Orthorhombic CoNi3B4 from first principles

CoNi3B4 was derived from FeNi3B4 (Amm2; itself made from NiB by substitution) by replacing Fe by Co.

How was it computed?
The DFT code relaxed the cell in PBEsol, with the DFT code's soft PAW datasets, plane waves to 420 eV, Gaussian smearing of 0.1 eV. A copy was also relaxed with the machine-learned potential SevenNet-l3i5.

Computing times, on virtual CPUs of a shared Intel Xeon (Granite Rapids) server
Method | k-points | One run
PBEsol | 6×14×14 | 1.7 min on 2 CPUs
SevenNet-l3i5 | n/a | under 1 s on 1 CPU
One run is the wall time to compute the 8-atom cell from scratch, at fixed geometry with those k-points, plus any analysis of its bands, orbitals and charges, which differs between methods.

The density of states is a broadened average over interpolated bands, and can be 20% or more from the value at the Fermi level itself. The properties listed below are for a state with no moment on Co or Ni.

Where are the atoms?
Orthorhombic, Amm2 (No. 38), with a = 5.949 Å, b = 2.881 Å, c = 7.253 Å
B 4c (0.252, 0, 0.570), 2b (1/2, 0, 0.429), 2a (0, 0, 0.434)
Co 2b (1/2, 0, 0.142)
Ni 4c (0.250, 0, 0.854), 2a (0, 0, 0.148)

What does the calculation predict?
Property | PBEsol | SevenNet-l3i5
Formation energy (eV/atom) | −0.342 | −0.287
Volume per atom (Å³) | 7.77 | 8.00
Bulk modulus (GPa) | n/a | 285
Density of states at E_F (states/eV per atom) | 0.35 | n/a

It has no band gap in PBEsol, and the states at the Fermi level are mainly Ni d and Co d.

What is known of its stability?
At 0 K, SevenNet-l3i5 finds no imaginary vibration in a supercell of 64 atoms.